Relaxed structures: BaNb2O6

The amount of Ge in BaNb2O6 was varied, by putting it in place of one O atom (site 3 of 3) in cells of 72, 36 and 18 atoms. In each cell the atoms and the lattice relaxed.

Ge substituting for O (site 3 of 3) in BaNb2O6 (Pbam), 4.17% Ge, relaxed in r2SCAN:
36
Lattice="3.9614 6.0362 0.0785 4.018 -6.073 -0.0362 -3.9815 -0.0775 -10.6426" pbc="T T T"
O -1.804 1.796 -10.261
O 1.785 1.893 -10.311
Ba 3.869 0.439 -9.583
O -0.03 -2.723 -9.272
Nb 1.851 -2.74 -9.092
Nb 1.768 3.248 -8.945
O -0.061 3.493 -8.7
O -1.887 -0.842 -8.516
O 1.804 -0.858 -8.373
O 1.79 -3.988 -7.58
O 2.105 2.151 -7.463
Nb -1.838 0.203 -6.872
O -0.015 0.524 -6.897
O 3.913 0.142 -6.834
Nb 2.032 0.122 -6.669
O 1.862 -1.394 -5.582
O 2.06 4.707 -5.622
Ba 0.004 3.007 -5.477
O 2.029 -4.993 -5.052
Ba 3.954 2.756 -4.997
O 1.891 1.032 -4.897
O 3.955 -0.629 -3.775
O -0.043 -0.609 -3.694
Nb 6.096 -0.445 -3.722
Nb 2.119 -0.542 -3.587
O 2.241 -2.683 -3.466
O 1.867 3.715 -3.121
O 5.793 0.68 -2.173
O 2.429 1.011 -2.24
Nb 2.339 -3.499 -1.769
O 4.151 3.08 -1.578
Nb 2.209 2.744 -1.496
O 4.14 -3.57 -1.427
Ge 1.089 -1.295 -1.132
O 6.073 -1.771 -0.247
Ba 4.013 -0.068 -0.004

Ge substituting for O (site 3 of 3) in BaNb2O6 (Pbam), 4.17% Ge, relaxed in PBEsol:
36
Lattice="3.9338 5.9815 0.0805 3.9867 -6.0157 -0.0432 -3.9457 -0.0861 -10.5966" pbc="T T T"
O 1.771 1.848 -10.259
O -1.773 1.758 -10.201
Ba 3.857 0.45 -9.523
O -0.03 -2.693 -9.249
Nb 1.875 -2.706 -9.064
Nb 1.792 3.225 -8.917
O -0.054 3.486 -8.674
O -1.852 -0.817 -8.5
O 1.79 -0.823 -8.357
O 1.78 -3.931 -7.544
O 2.108 2.142 -7.418
O -0.003 0.54 -6.863
O 3.907 0.139 -6.812
Nb -1.836 0.205 -6.843
Nb 2.006 0.134 -6.649
O 1.844 -1.394 -5.57
O 2.06 4.647 -5.6
Ba 0.004 2.985 -5.462
O 2.027 -4.94 -5.032
Ba 3.928 2.726 -4.95
O 1.879 1.022 -4.864
O 3.946 -0.634 -3.778
O -0.028 -0.656 -3.657
Nb 6.038 -0.457 -3.718
Nb 2.096 -0.561 -3.585
O 2.237 -2.673 -3.467
O 1.845 3.64 -3.125
O 5.754 0.673 -2.169
O 2.393 0.951 -2.208
Nb 2.298 -3.463 -1.749
O 4.12 3.019 -1.57
Nb 2.167 2.698 -1.485
O 4.104 -3.535 -1.397
Ge 1.033 -1.258 -1.14
O 6.042 -1.741 -0.268
Ba 3.984 -0.08 -0.018

Ge substituting for O (site 3 of 3) in BaNb2O6 (Pbam), 8.33% Ge, spin-polarized, relaxed in r2SCAN:
18
Lattice="3.9206 0 0.0118 -0.001 6.0277 0.3283 -0.034 0.5534 11.2926" pbc="T T T"
O 1.959 2.577 0.392
Ba -0.003 0.81 1.109
O -0.006 3.811 1.846
Nb 1.954 3.665 2.023
O 1.952 5.502 2.723
O 1.95 2.393 3.343
O -0.012 0.615 4.014
Nb 1.948 0.36 4.227
O 1.944 4.815 5.546
O 1.942 1.209 6.009
Ba -0.018 2.983 6.018
O -0.023 5.561 7.529
Nb 1.937 5.661 7.646
O 1.937 3.622 7.846
O 1.934 1.063 8.727
Nb 1.931 2.918 9.605
O -0.03 2.679 9.839
Ge 1.929 5.696 10.406

Ge substituting for O (site 3 of 3) in BaNb2O6 (Pbam), 8.33% Ge, spin-polarized, relaxed in PBEsol:
18
Lattice="3.9093 0 0.0118 -0.0011 5.9681 0.3515 -0.0339 0.5939 11.2459" pbc="T T T"
O 1.953 2.55 0.394
Ba -0.003 0.812 1.107
O -0.006 3.806 1.826
Nb 1.949 3.662 2.012
O 1.946 5.485 2.73
O 1.945 2.405 3.347
O -0.012 0.647 3.991
Nb 1.942 0.406 4.202
O 1.938 4.793 5.554
O 1.937 1.239 5.989
Ba -0.018 2.99 6.031
O -0.023 5.524 7.525
Nb 1.932 5.62 7.622
O 1.931 3.593 7.826
O 1.929 1.07 8.681
Nb 1.926 2.886 9.588
O -0.03 2.644 9.822
Ge 1.923 5.645 10.401
